Relaxed structures: BaZrO3

Films of BaZrO3 with (100) faces were cut to different thicknesses. Each has the bulk's composition, and bare surfaces. Indices refer to the conventional cell of the ordered crystal (I4/mcm). On the cubic axes of the simpler crystal in which Zr and Ba aren't told apart, (100) is of the type {110}. The in-plane lattice was held at the bulk's, and all atoms relaxed.

The (100) surface of BaZrO3 (I4/mcm), 6.0 Å film, relaxed in r2SCAN:
20
Lattice="5.9403 0 0 0 8.4193 0 0 0 18.7608" pbc="T T F"
O 1.553 0 6.97
O 4.387 4.21 6.97
Ba 0 2.105 7.397
Ba 0 6.314 7.397
Zr 2.812 0 8.419
Zr 3.129 4.21 8.419
O 4.888 0 8.499
O 2.97 2.105 8.549
O 1.052 4.21 8.499
O 2.97 6.314 8.549
O 0 2.105 10.212
O 0 6.314 10.212
O 1.918 0 10.262
Zr 5.782 0 10.342
Zr 0.159 4.21 10.342
O 4.022 4.21 10.262
Ba 2.97 2.105 11.364
Ba 2.97 6.314 11.364
O 4.523 0 11.791
O 1.417 4.21 11.791

The (100) surface of BaZrO3 (I4/mcm), 6.0 Å film, relaxed in PBE:
20
Lattice="5.9702 0 0 0 8.4641 0 0 0 18.7608" pbc="T T F"
O 1.562 0 6.967
O 4.408 4.232 6.967
Ba 0 2.116 7.394
Ba 0 6.348 7.394
Zr 2.823 0 8.424
Zr 3.147 4.232 8.424
O 4.91 0 8.483
O 1.06 4.232 8.483
O 2.985 2.116 8.56
O 2.985 6.348 8.56
O 0 2.116 10.201
O 0 6.348 10.201
O 1.925 0 10.278
Zr 5.808 0 10.337
Zr 0.162 4.232 10.337
O 4.045 4.232 10.278
Ba 2.985 2.116 11.367
Ba 2.985 6.348 11.367
O 4.547 0 11.794
O 1.423 4.232 11.794

The (100) surface of BaZrO3 (I4/mcm), 6.0 Å film, relaxed in r2SCAN+D3(BJ)-ATM:
20
Lattice="5.9291 0 0 0 8.4018 0 0 0 18.7608" pbc="T T F"
O 1.554 0 6.967
O 4.375 4.201 6.967
Ba 0 2.1 7.392
Ba 0 6.301 7.392
Zr 2.808 0 8.421
Zr 3.122 4.201 8.421
O 4.881 0 8.495
O 1.048 4.201 8.495
O 2.965 2.1 8.556
O 2.965 6.301 8.556
O 0 2.1 10.205
O 0 6.301 10.205
O 1.917 0 10.266
Zr 5.772 0 10.34
Zr 0.157 4.201 10.34
O 4.012 4.201 10.266
Ba 2.965 2.1 11.369
Ba 2.965 6.301 11.369
O 4.519 0 11.794
O 1.41 4.201 11.794

The (100) surface of BaZrO3 (I4/mcm), 9.0 Å film, relaxed in r2SCAN:
30
Lattice="5.9403 0 0 0 8.4193 0 0 0 21.7463" pbc="T T F"
O 1.228 0 6.86
O 4.713 4.21 6.86
Ba 0 2.105 7.822
Ba 0 6.314 7.822
Zr 2.767 0 8.004
O 2.97 2.105 7.957
Zr 3.174 4.21 8.004
O 2.97 6.314 7.957
O 4.721 0 9.123
O 1.219 4.21 9.123
O 1.733 0 9.694
O 4.207 4.21 9.694
Zr 0 0 10.873
O 0 2.105 10.873
Ba 2.97 2.105 10.873
Zr 0 4.21 10.873
O 0 6.314 10.873
Ba 2.97 6.314 10.873
O 4.207 0 12.053
O 1.733 4.21 12.053
O 1.219 0 12.624
O 4.721 4.21 12.624
Zr 3.174 0 13.743
Zr 2.767 4.21 13.743
O 2.97 2.105 13.789
O 2.97 6.314 13.789
Ba 0 2.105 13.924
Ba 0 6.314 13.924
O 4.713 0 14.886
O 1.228 4.21 14.886

The (100) surface of BaZrO3 (I4/mcm), 9.0 Å film, relaxed in PBE:
30
Lattice="5.9702 0 0 0 8.4641 0 0 0 21.7463" pbc="T T F"
O 1.24 0 6.843
O 4.73 4.232 6.843
Ba 0 2.116 7.791
Ba 0 6.348 7.791
O 2.985 2.116 7.944
O 2.985 6.348 7.944
Zr 2.78 0 7.999
Zr 3.19 4.232 7.999
O 4.765 0 9.099
O 1.205 4.232 9.099
O 1.756 0 9.703
O 4.215 4.232 9.703
Zr 0 0 10.873
O 0 2.116 10.873
Ba 2.985 2.116 10.873
Zr 0 4.232 10.873
O 0 6.348 10.873
Ba 2.985 6.348 10.873
O 4.215 0 12.043
O 1.756 4.232 12.043
O 1.205 0 12.647
O 4.765 4.232 12.647
Zr 3.19 0 13.747
Zr 2.78 4.232 13.747
O 2.985 2.116 13.802
O 2.985 6.348 13.802
Ba 0 2.116 13.955
Ba 0 6.348 13.955
O 4.73 0 14.903
O 1.24 4.232 14.903

The (100) surface of BaZrO3 (I4/mcm), 9.0 Å film, relaxed in r2SCAN+D3(BJ)-ATM:
30
Lattice="5.9291 0 0 0 8.4018 0 0 0 21.7463" pbc="T T F"
O 1.221 0 6.862
O 4.708 4.201 6.862
Ba 0 2.1 7.83
Ba 0 6.301 7.83
Zr 2.762 0 8.004
O 2.965 2.1 7.958
Zr 3.167 4.201 8.004
O 2.965 6.301 7.958
O 4.709 0 9.126
O 1.22 4.201 9.126
O 1.73 0 9.693
O 4.199 4.201 9.693
Zr 0 0 10.873
O 0 2.1 10.873
Ba 2.965 2.1 10.873
Zr 0 4.201 10.873
O 0 6.301 10.873
Ba 2.965 6.301 10.873
O 4.199 0 12.053
O 1.73 4.201 12.053
O 1.22 0 12.62
O 4.709 4.201 12.62
Zr 3.167 0 13.743
Zr 2.762 4.201 13.743
O 2.965 2.1 13.788
O 2.965 6.301 13.788
Ba 0 2.1 13.916
Ba 0 6.301 13.916
O 4.708 0 14.884
O 1.221 4.201 14.884

The (100) surface of BaZrO3 (I4/mcm), 11.9 Å film, relaxed in r2SCAN:
40
Lattice="5.9403 0 0 0 8.4193 0 0 0 24.7318" pbc="T T F"
O 1.215 0 6.867
O 4.726 4.21 6.867
Ba 0 2.105 7.815
Ba 0 6.314 7.815
Zr 2.745 0 8.028
O 2.97 2.105 7.974
Zr 3.195 4.21 8.028
O 2.97 6.314 7.974
O 4.708 0 9.129
O 1.233 4.21 9.129
O 1.718 0 9.706
O 4.222 4.21 9.706
Zr 5.865 0 10.851
O 0 2.105 10.874
Ba 2.97 2.105 10.942
Zr 0.075 4.21 10.851
O 0 6.314 10.874
Ba 2.97 6.314 10.942
O 4.277 0 12.183
O 1.664 4.21 12.183
O 1.307 0 12.549
O 4.634 4.21 12.549
Ba 0 2.105 13.79
Ba 0 6.314 13.79
Zr 2.895 0 13.88
O 2.97 2.105 13.858
Zr 3.045 4.21 13.88
O 2.97 6.314 13.858
O 4.689 0 15.025
O 1.252 4.21 15.025
O 1.738 0 15.603
O 4.203 4.21 15.603
Zr 5.715 0 16.704
Zr 0.225 4.21 16.704
O 0 2.105 16.758
O 0 6.314 16.758
Ba 2.97 2.105 16.917
Ba 2.97 6.314 16.917
O 4.185 0 17.865
O 1.755 4.21 17.865

The (100) surface of BaZrO3 (I4/mcm), 11.9 Å film, relaxed in PBE:
40
Lattice="5.9702 0 0 0 8.4641 0 0 0 24.7318" pbc="T T F"
O 1.228 0 6.843
O 4.743 4.232 6.843
Ba 0 2.116 7.77
Ba 0 6.348 7.77
Zr 2.758 0 8.018
O 2.985 2.116 7.953
Zr 3.212 4.232 8.018
O 2.985 6.348 7.953
O 4.756 0 9.094
O 1.215 4.232 9.094
O 1.744 0 9.711
O 4.226 4.232 9.711
Zr 5.89 0 10.838
Zr 0.08 4.232 10.838
O 0 2.116 10.868
Ba 2.985 2.116 10.945
O 0 6.348 10.868
Ba 2.985 6.348 10.945
O 4.29 0 12.165
O 1.68 4.232 12.165
O 1.305 0 12.566
O 4.665 4.232 12.566
Ba 0 2.116 13.787
Ba 0 6.348 13.787
Zr 2.905 0 13.894
O 2.985 2.116 13.864
Zr 3.066 4.232 13.894
O 2.985 6.348 13.864
O 4.729 0 15.021
O 1.241 4.232 15.021
O 1.77 0 15.637
O 4.2 4.232 15.637
Zr 5.743 0 16.714
Zr 0.227 4.232 16.714
O 0 2.116 16.779
O 0 6.348 16.779
Ba 2.985 2.116 16.962
Ba 2.985 6.348 16.962
O 4.213 0 17.889
O 1.758 4.232 17.889

The (100) surface of BaZrO3 (I4/mcm), 11.9 Å film, relaxed in r2SCAN+D3(BJ)-ATM:
40
Lattice="5.9291 0 0 0 8.4018 0 0 0 24.7318" pbc="T T F"
O 1.208 0 6.872
O 4.721 4.201 6.872
Ba 0 2.1 7.826
Ba 0 6.301 7.826
Zr 2.74 0 8.031
O 2.965 2.1 7.979
Zr 3.189 4.201 8.031
O 2.965 6.301 7.979
O 4.696 0 9.135
O 1.233 4.201 9.135
O 1.715 0 9.71
O 4.214 4.201 9.71
Zr 5.855 0 10.855
O 0 2.1 10.877
Ba 2.965 2.1 10.944
Zr 0.075 4.201 10.855
O 0 6.301 10.877
Ba 2.965 6.301 10.944
O 4.267 0 12.184
O 1.663 4.201 12.184
O 1.302 0 12.548
O 4.627 4.201 12.548
Ba 0 2.1 13.788
Ba 0 6.301 13.788
Zr 2.89 0 13.877
O 2.965 2.1 13.854
Zr 3.039 4.201 13.877
O 2.965 6.301 13.854
O 4.68 0 15.022
O 1.25 4.201 15.022
O 1.732 0 15.597
O 4.197 4.201 15.597
Zr 5.705 0 16.701
Zr 0.224 4.201 16.701
O 0 2.1 16.753
O 0 6.301 16.753
Ba 2.965 2.1 16.906
Ba 2.965 6.301 16.906
O 4.173 0 17.86
O 1.756 4.201 17.86
